Relaxed structures: Si3N4

In Si3N4, every N atom was replaced by P or As. Each began in the structure of Si3N4, and the atoms and the lattice relaxed within its symmetry.

Si3P4 (P63/m), unstable to distortion according to a learned potential, relaxed in PBE (VASP):
{"group": "P6_3/m", "cell": {"a": 9.784, "c": 3.677}, "sites": [["P", "2d", "1/3", "2/3", 0.75], ["P", "6h", 0.0262, 0.3699, 0.25], ["Si", "6h", 0.1744, 0.4031, 0.75]]}

Si3As4 (P63/m), unstable to distortion according to a learned potential, relaxed in PBE (VASP):
{"group": "P6_3/m", "cell": {"a": 10.204, "c": 3.958}, "sites": [["As", "2d", "1/3", "2/3", 0.75], ["As", "6h", 0.0418, 0.3929, 0.25], ["Si", "6h", 0.181, 0.3954, 0.75]]}
